Relaxed structures: Cd2Hg2SeTe3

One point defect at a time was put into Cd2Hg2SeTe3: Cd vacancy (next to 4 Te); Te-on-Hg antisite (next to 3 Se and 1 Te). The perfect cell has 32 atoms. Its lattice was held, and the atoms relaxed.

Cd2Hg2SeTe3 (R3m), relaxed in r2SCAN+D3(BJ)-ATM:
{"group": "R3m", "cell": {"a": 4.559, "c": 44.472}, "sites": [["Cd", "3a", 0, 0, 0.4987], ["Cd", "3a", 0, 0, 0.7466], ["Hg", "3a", 0, 0, 0.0038], ["Hg", "3a", 0, 0, 0.2509], ["Se", "3a", 0, 0, 0.6872], ["Te", "3a", 0, 0, 0.1875], ["Te", "3a", 0, 0, 0.4353], ["Te", "3a", 0, 0, 0.94]]}

A neutral Cd vacancy (next to 4 Te) in Cd2Hg2SeTe3 (R3m), 32-atom cell, relaxed in r2SCAN:
{"group": "R3m", "cell": {"a": 9.163, "c": 44.671}, "sites": [["Cd", "3a", 0, 0, 0.2482], ["Cd", "9b", 0.0108, 0.5054, 0.0002], ["Cd", "9b", 0.175, 0.3499, 0.5811], ["Hg", "3a", 0, 0, 0.5049], ["Hg", "3a", 0, 0, 0.7507], ["Hg", "9b", 0.1673, 0.3347, 0.8366], ["Hg", "9b", 0.1694, 0.3388, 0.08], ["Se", "3a", 0, 0, 0.1882], ["Se", "9b", 0.1672, 0.3343, 0.5212], ["Te", "3a", 0, 0, 0.4398], ["Te", "3a", 0, 0, 0.6874], ["Te", "3a", 0, 0, 0.942], ["Te", "9b", 0.0252, 0.5126, 0.6853], ["Te", "9b", 0.1683, 0.3366, 0.2694], ["Te", "9b", 0.1685, 0.337, 0.7729]]}

A neutral Cd vacancy (next to 4 Te) in Cd2Hg2SeTe3 (R3m), 32-atom cell, relaxed in PBE:
{"group": "R3m", "cell": {"a": 9.266, "c": 45.122}, "sites": [["Cd", "3a", 0, 0, 0.2482], ["Cd", "9b", 0.0114, 0.5057, 0.0002], ["Cd", "9b", 0.175, 0.3499, 0.5812], ["Hg", "3a", 0, 0, 0.5046], ["Hg", "3a", 0, 0, 0.7503], ["Hg", "9b", 0.1672, 0.3344, 0.8368], ["Hg", "9b", 0.1688, 0.3375, 0.0802], ["Se", "3a", 0, 0, 0.1883], ["Se", "9b", 0.1671, 0.3342, 0.5214], ["Te", "3a", 0, 0, 0.4395], ["Te", "3a", 0, 0, 0.687], ["Te", "3a", 0, 0, 0.9421], ["Te", "9b", 0.0243, 0.5121, 0.6852], ["Te", "9b", 0.1682, 0.3363, 0.2695], ["Te", "9b", 0.1682, 0.3363, 0.7728]]}

A neutral Te-on-Hg antisite (next to 3 Se and 1 Te) in Cd2Hg2SeTe3 (R3m), 32-atom cell, relaxed in r2SCAN:
{"group": "R3m", "cell": {"a": 9.163, "c": 44.671}, "sites": [["Cd", "3a", 0, 0, 0.0006], ["Cd", "3a", 0, 0, 0.2489], ["Cd", "9b", 0.17, 0.3399, 0.5809], ["Cd", "9b", 0.1701, 0.3403, 0.3314], ["Hg", "3a", 0, 0, 0.7546], ["Hg", "9b", 0.1751, 0.3501, 0.8319], ["Hg", "9b", 0.1803, 0.3606, 0.0815], ["Se", "3a", 0, 0, 0.1889], ["Se", "9b", 0.1768, 0.3535, 0.5215], ["Te", "3a", 0, 0, 0.4431], ["Te", "3a", 0, 0, 0.5229], ["Te", "3a", 0, 0, 0.6891], ["Te", "3a", 0, 0, 0.9377], ["Te", "9b", 0.1679, 0.3359, 0.2683], ["Te", "9b", 0.1682, 0.3363, 0.019], ["Te", "9b", 0.1714, 0.3428, 0.77]]}

A neutral Te-on-Hg antisite (next to 3 Se and 1 Te) in Cd2Hg2SeTe3 (R3m), 32-atom cell, relaxed in PBE:
{"group": "R3m", "cell": {"a": 9.266, "c": 45.122}, "sites": [["Cd", "3a", 0, 0, 0.5002], ["Cd", "3a", 0, 0, 0.7487], ["Cd", "9b", 0.1692, 0.3383, 0.8315], ["Cd", "9b", 0.1693, 0.3386, 0.0812], ["Hg", "3a", 0, 0, 0.2533], ["Hg", "9b", 0.1747, 0.3493, 0.3322], ["Hg", "9b", 0.1789, 0.3578, 0.5819], ["Se", "3a", 0, 0, 0.6888], ["Se", "9b", 0.1757, 0.3513, 0.0218], ["Te", "3a", 0, 0, 0.0222], ["Te", "3a", 0, 0, 0.1883], ["Te", "3a", 0, 0, 0.4373], ["Te", "3a", 0, 0, 0.9428], ["Te", "9b", 0.1676, 0.3353, 0.7684], ["Te", "9b", 0.1678, 0.3356, 0.5192], ["Te", "9b", 0.1705, 0.3411, 0.2701]]}

A neutral Te-on-Hg antisite (next to 3 Se and 1 Te) in Cd2Hg2SeTe3 (R3m), 32-atom cell, relaxed in r2SCAN+D3(BJ)-ATM:
{"group": "R3m", "cell": {"a": 9.118, "c": 44.472}, "sites": [["Cd", "3a", 0, 0, 0.7507], ["Cd", "3a", 0, 0, 0.9989], ["Cd", "9b", 0.0079, 0.5039, 0.7527], ["Cd", "9b", 0.0085, 0.5042, 0.002], ["Hg", "3a", 0, 0, 0.2447], ["Hg", "9b", 0.0179, 0.5089, 0.5015], ["Hg", "9b", 0.029, 0.5145, 0.2519], ["Se", "3a", 0, 0, 0.8108], ["Se", "9b", 0.021, 0.5105, 0.8122], ["Te", "3a", 0, 0, 0.0619], ["Te", "3a", 0, 0, 0.3105], ["Te", "3a", 0, 0, 0.4769], ["Te", "3a", 0, 0, 0.5561], ["Te", "9b", 0.0035, 0.5017, 0.0652], ["Te", "9b", 0.0041, 0.502, 0.3144], ["Te", "9b", 0.0106, 0.5053, 0.5634]]}
